Relaxed structures: CeCuAl

One point defect at a time was put into CeCuAl: Al vacancy; Cu vacancy (next to 3 Al and 6 Ce); Cu-on-Ce antisite. The perfect cell has 27 atoms. Its lattice was held, and the atoms relaxed.

CeCuAl (P-62m), spin-polarized, relaxed in PBEsol:
{"group": "P-62m", "cell": {"a": 6.833, "c": 4.219}, "sites": [["Al", "3f", 0, 0.2349, 0], ["Ce", "3g", 0, 0.5747, 0.5], ["Cu", "1b", 0, 0, 0.5], ["Cu", "2c", "1/3", "2/3", 0]]}

A neutral Cu vacancy (next to 3 Al and 6 Ce) in CeCuAl (P-62m), 27-atom cell, spin-polarized, relaxed in PBEsol:
{"group": "R3", "cell": {"a": 11.836, "c": 12.656}, "sites": [["Al", "9b", 0.061, 0.5791, 0.1637], ["Al", "9b", 0.0747, 0.5854, 0.8356], ["Al", "9b", 0.0785, 0.5829, 0.4998], ["Ce", "9b", 0.1726, 0.0485, 0.6562], ["Ce", "9b", 0.1828, 0.0478, 0.3399], ["Ce", "9b", 0.1906, 0.0488, 0.0022], ["Cu", "3a", 0, 0, 0.1678], ["Cu", "3a", 0, 0, 0.8383], ["Cu", "9b", 0.0018, 0.335, 0.501], ["Cu", "9b", 0.0025, 0.6675, 0.6663]]}
